Relaxed structures: Rb2NaHoF6

In Rb2NaHoF6, one Rb atom in 6 was replaced by K, Tl or Ra. All runs used one cell of 30 atoms, in which the atoms and the lattice relaxed.

Rb2NaHoF6 (Fm-3m), spin-polarized, relaxed in PBEsol:
{"group": "Fm-3m", "cell": {"a": 8.838}, "sites": [["F", "24e", 0, 0, 0.2563], ["Ho", "4b", 0, 0, 0.5], ["Na", "4a", 0, 0, 0], ["Rb", "8c", 0.25, 0.25, 0.25]]}

Rb2NaHoF6 (Fm-3m), spin-polarized, relaxed in r2SCAN:
{"group": "Fm-3m", "cell": {"a": 8.831}, "sites": [["F", "24e", 0, 0, 0.2553], ["Ho", "4b", 0, 0, 0.5], ["Na", "4a", 0, 0, 0], ["Rb", "8c", 0.25, 0.25, 0.25]]}

K substituting for Rb in Rb2NaHoF6 (Fm-3m), 1 in 6, spin-polarized, relaxed in PBEsol (doubtful: the cells may be in different spin or electronic states, so their differences needn't come from the stated change):
{"group": "I-4m2", "cell": {"a": 6.24, "c": 26.509}, "sites": [["F", "4f", 0, 0.5, 0.1687], ["F", "4f", 0, 0.5, 0.5016], ["F", "4f", 0, 0.5, 0.6646], ["F", "8h", 0.2439, 0.2561, 0.25], ["F", "16j", 0.2435, 0.2557, 0.9173], ["Ho", "2c", 0, 0.5, 0.25], ["Ho", "4f", 0, 0.5, 0.5829], ["K", "2a", 0, 0, 0], ["Na", "2d", 0, 0.5, 0.75], ["Na", "4f", 0, 0.5, 0.0833], ["Rb", "2b", 0, 0, 0.5], ["Rb", "4e", 0, 0, 0.1665], ["Rb", "4e", 0, 0, 0.3334]]}
